Relaxed structures: Sr2BiNbO6

In Sr2BiNbO6, every Bi atom was replaced by Al, Sc or La. Each began in the structure of Sr2BiNbO6, and the atoms and the lattice relaxed within its symmetry.

Sr2BiNbO6 (Pmm2), unstable to distortion according to a learned potential, relaxed in PBEsol:
{"group": "Pmm2", "cell": {"a": 3.975, "b": 7.832, "c": 5.353}, "sites": [["Bi", "1c", 0.5, 0, 0.3806], ["Nb", "1d", 0.5, 0.5, 0.406], ["O", "1a", 0, 0, 0.5544], ["O", "1b", 0, 0.5, 0.476], ["O", "1c", 0.5, 0, 0.9696], ["O", "1d", 0.5, 0.5, 0.0631], ["O", "2h", 0.5, 0.2801, 0.556], ["Sr", "2g", 0, 0.2363, 0.8289]]}
